Relaxed structures: BaPtBiO6

One point defect at a time was put into BaPtBiO6: O vacancy; Pt interstitial; H interstitial. The perfect cell has 27 atoms. Its lattice was held, and the atoms relaxed.

A neutral O vacancy in BaPtBiO6 (P312), 27-atom cell, relaxed in r2SCAN:
26
Lattice="5.4455 0 5.7628 -2.7228 4.716 5.7628 -2.7228 -4.716 5.7628" pbc="T T T"
O -1.117 1.598 3.945
O -0.922 -1.752 4.048
Ba -2.683 -4.603 5.78
Ba -0.114 -0.105 5.847
O 1.157 -2.168 7.265
O -1.64 -2.773 7.43
O 3.392 0.041 7.448
O 1.079 1.671 7.409
O -1.828 3.006 7.618
O -1.838 0.133 7.731
Bi 0.09 3.097 8.515
Pt -0.049 -2.946 8.582
Bi 2.771 -1.638 8.633
Pt 2.713 1.517 8.574
Bi -2.835 -1.528 8.67
Pt -2.647 1.616 8.761
O 1.916 0.043 9.641
O 1.843 2.942 9.692
O 1.541 -2.951 9.78
O -1.064 -2.067 9.893
O -3.333 0.13 9.895
O -1.038 1.918 9.886
Ba -0.037 0.063 11.531
O 0.894 -1.791 13.248
O -2.161 0.155 13.271
O 1.176 1.555 13.407

A neutral O vacancy in BaPtBiO6 (P312), 27-atom cell, relaxed in PBEsol:
26
Lattice="5.4559 0 5.6714 -2.7279 4.7249 5.6714 -2.7279 -4.7249 5.6714" pbc="T T T"
O -1.128 1.576 3.894
O -0.902 -1.749 3.991
Ba -2.693 -4.609 5.692
Ba -0.12 -0.1 5.768
O 1.163 -2.182 7.114
O -1.631 -2.781 7.29
O 3.398 0.066 7.313
O 1.081 1.675 7.292
O -1.848 3.011 7.492
O -1.839 0.14 7.602
Pt -0.044 -2.951 8.435
Pt 2.711 1.523 8.443
Bi 0.087 3.127 8.395
Bi 2.779 -1.638 8.491
Bi -2.844 -1.537 8.541
Pt -2.65 1.618 8.622
O 1.91 0.056 9.499
O 1.536 -2.97 9.631
O 1.869 2.94 9.563
O -3.358 0.152 9.747
O -1.054 1.887 9.74
O -1.052 -2.098 9.757
Ba -0.025 0.067 11.357
O 0.876 -1.797 13.032
O -2.155 0.179 13.024
O 1.19 1.546 13.182

A neutral Pt interstitial in BaPtBiO6 (P312), 27-atom cell, relaxed in r2SCAN:
{"group": "R32", "cell": {"a": 9.432, "c": 17.289}, "sites": [["Ba", "3a", 0, 0, 0], ["Ba", "6c", 0, 0, 0.3153], ["Bi", "9e", 0, 0.3523, 0.5], ["O", "18f", 0.0791, 0.5635, 0.4312], ["O", "18f", 0.0912, 0.5524, 0.7722], ["O", "18f", 0.0959, 0.8861, 0.4387], ["Pt", "3b", 0, 0, 0.5], ["Pt", "9e", 0, 0.6767, 0.5]]}

A neutral Pt interstitial in BaPtBiO6 (P312), 27-atom cell, relaxed in PBEsol:
{"group": "R32", "cell": {"a": 9.45, "c": 17.014}, "sites": [["Ba", "3a", 0, 0, 0], ["Ba", "6c", 0, 0, 0.314], ["Bi", "9e", 0, 0.3523, 0.5], ["O", "18f", 0.0793, 0.565, 0.4304], ["O", "18f", 0.0919, 0.5543, 0.7716], ["O", "18f", 0.0944, 0.8854, 0.438], ["Pt", "3b", 0, 0, 0.5], ["Pt", "9e", 0, 0.6771, 0.5]]}

A neutral H interstitial in BaPtBiO6 (P312), 27-atom cell, relaxed in r2SCAN:
28
Lattice="5.4455 0 5.7628 -2.7228 4.716 5.7628 -2.7228 -4.716 5.7628" pbc="T T T"
O 1.957 0.136 3.931
O -1.165 1.723 3.903
O -0.994 -1.792 3.956
Ba -0.111 -0.086 5.715
O 0.901 -1.787 7.442
O 3.359 0.128 7.424
O 1.027 1.739 7.385
O -1.68 -2.927 7.479
O -2.048 0.118 7.497
O -1.881 2.948 7.475
Bi -2.876 -1.536 8.517
Pt 2.642 1.596 8.532
Pt -0.026 -3.146 8.561
Bi 2.672 -1.534 8.575
Pt -2.774 1.596 8.605
Bi -0.066 3.17 8.554
O 1.6 -3.057 9.652
O -3.467 0.116 9.716
O 1.953 0.135 9.677
O -1.144 1.738 9.706
O 1.729 2.939 9.667
O -0.929 -1.799 9.839
H -1.101 -2.362 10.612
Ba 2.675 -4.704 11.465
Ba 0.001 0.242 11.486
O 0.808 -1.759 13.149
O -2.13 0.144 13.158
O 1.07 1.734 13.241

A neutral H interstitial in BaPtBiO6 (P312), 27-atom cell, relaxed in PBEsol:
28
Lattice="5.4559 0 5.6714 -2.7279 4.7249 5.6714 -2.7279 -4.7249 5.6714" pbc="T T T"
O -0.972 -1.784 3.898
O 1.96 0.143 3.888
O -1.191 1.705 3.852
Ba -0.108 -0.082 5.624
O 1.046 1.747 7.221
O 0.874 -1.785 7.323
O 3.368 0.141 7.282
O -1.905 2.956 7.338
O -1.677 -2.958 7.363
O -2.043 0.131 7.369
Pt -0.028 -3.152 8.437
Bi -2.879 -1.54 8.393
Bi 2.676 -1.534 8.438
Pt 2.647 1.604 8.381
Bi -0.066 3.177 8.405
Pt -2.779 1.6 8.465
O 1.599 -3.076 9.514
O 1.931 0.159 9.516
O 1.751 2.951 9.508
O -3.485 0.139 9.577
O -1.146 1.723 9.553
O -0.918 -1.821 9.721
H -1.089 -2.39 10.509
Ba 2.676 -4.713 11.282
Ba -0.001 0.236 11.303
O 0.807 -1.763 12.921
O -2.126 0.165 12.933
O 1.075 1.721 13.02
